Magnetic moments of ScMn3Ga7 (C2)

The starting structure is that of ScRh3Si7 (R-3c), with Rh replaced by Mn, and Si replaced by Ga.

Method
VASP relaxed the atoms and the lattice in PBE, with PBE PAW potentials (Sc_sv, Mn_pv, Ga_d), a 520 eV cutoff, Gaussian smearing of 0.1 eV and 4×4×4 k-points along the computed cell's own vectors. The spins are collinear and spin–orbit coupling is left out, so no moment has an orbital part. An atom's moment is the part within a sphere round it, so the atoms' moments needn't add up to the cell's. In a test, such moments on V to Ni lay typically 0.2 to 0.4 μB from measured ordered moments. In a test, a search of spin orders like the one below ended with antiparallel spins for three in four known antiferromagnets, and with parallel ones for seven in eight ferromagnets.

Computing times, on virtual CPUs of a shared Intel Xeon server
Method | k-points | Work | Runs | Total CPU time
PBE (VASP) | 4×4×4 | 1 cell of 22 atoms, relaxed | 28 | 43 h
A total includes any relaxation, mostly from another method's geometry, and further runs for band edges, spin states, other properties or references, whose cells and meshes can differ.

A machine-learned potential finds that the relaxed structure, once disturbed, distorts and gains about 60 meV per atom or more. The PBE formation energy is against the pure elements, each relaxed by the same method, and has no fitted corrections. In a test on known compounds, such values lay typically 0.05 eV per atom from measured enthalpies, and over 0.18 in one case of ten. It doesn't show whether the crystal is stable against other compounds.

Results
Property | Method and value
Net spin moment of the 22-atom cell | PBE gives 9.68 μB
Formation energy | PBE gives −0.085 eV/atom
Volume | PBE gives 16.09 Å³ per atom

In PBE the state given has antiparallel spins that don't cancel, and no gap or one of under 0.1 eV. Its spins started with sizes of 4 μB on Mn. The crystal was first relaxed from a start with parallel spins, and two other patterns of signs were then tried at that geometry. The lower lay 7 meV per atom of Mn below the first state, so it was relaxed in its turn and is the one given. The first had parallel spins, with a net moment of 16.52 μB for this cell. So small a difference leaves the true order open. The relaxation kept the symmetry of the atoms and their starting spins. Any distortions of under 0.02 Å were then averaged out. The crystal started in the space group R-3c and ended in C2. That change may belong to this one state at 0 K, and need not be seen in a sample.

Structure
The crystal is monoclinic, C2 (No. 5), with a = 11.820 Å, b = 8.269 Å, c = 7.731 Å, β = 110.5°. These and the sites are of the conventional cell, and the computed one has 22 atoms.

Element | Site | Position | Spin moment in PBE (μB)
Sc | 4c | 0.2505, 0.2548, 0.2555 | −0.17
Mn | 4c | 0.1264, 0.4479, 0.5531 | 2.73
Mn | 2a | 0, 0.1118, 0 | 2.34
Mn | 4c | 0.1278, 0.5519, 0.0530 | 2.70
Mn | 2b | 0, 0.8865, 1/2 | −2.52
Ga | 2b | 0, 0.1890, 1/2 | −0.01
Ga | 2a | 0, 0.8116, 0 | −0.09
Ga | 4c | 0.1299, 0.0271, 0.8204 | −0.02
Ga | 4c | 0.2612, 0.8453, 0.1098 | −0.06
Ga | 4c | 0.0085, 0.3508, 0.1992 | −0.07
Ga | 4c | 0.2617, 0.1547, 0.6141 | −0.07
Ga | 4c | 0.4891, 0.1458, 0.2963 | −0.04
Ga | 4c | 0.1337, 0.9723, 0.3244 | 0.00